Computed properties of TiMoCr2 (Fm-3m)

This crystal was built from TiMoMn2 (Fm-3m; itself made from TiWMn2 by substitution) by replacing Mn by Cr.

Structure relaxed by PBE in our DFT code. Relaxed separately: the machine-learned potential PET-OMat-S.

Computing times, on virtual CPUs of a shared Intel Xeon (Granite Rapids) server
Method | k-points | One run
PBE (our DFT code) | 10×10×10 | 11 s on 1 CPU
r2SCAN (VASP) | 10×10×10 | not given
PET-OMat-S | n/a | under 1 s on 1 CPU
One run is the wall time to compute the 4-atom cell from scratch, at fixed geometry with those k-points, plus any analysis of its bands, orbitals and charges, which differs between methods.

The density of states is a broadened average over interpolated bands, and can be 20% or more from the value at the Fermi level itself. PBE: This metal's shear constants change too much with the k-mesh or smearing to give. The properties listed below are for a state with no moment on Cr. The Fermi velocity is from interpolated bands, which at times puts it 10 to 20% too low.

The crystal is cubic (Fm-3m). Its primitive cell in extended XYZ format, in Å:
4
Lattice="0 3.0154 3.0154 3.0154 0 3.0154 3.0154 3.0154 0" pbc="T T T"
Ti 3.015 3.015 3.015
Cr 1.508 1.508 1.508
Cr 4.523 4.523 4.523
Mo 0 0 0

At 0 K, PBE finds no imaginary vibration at the zone centre.

Property | PBE | PET-OMat-S
Formation energy (eV/atom) | −0.008 | −0.009
Volume per atom (Å³) | 13.71 | 13.67
Bulk modulus (GPa) | 209 | 201
Density of states at E_F (states/eV per atom) | 1.02 | n/a
Highest phonon at Γ (cm⁻¹) | 304 | 295
Mean Fermi velocity (10⁵ m/s) | 4.2 | n/a

It has no band gap in PBE, and the states at the Fermi level are mainly Cr d.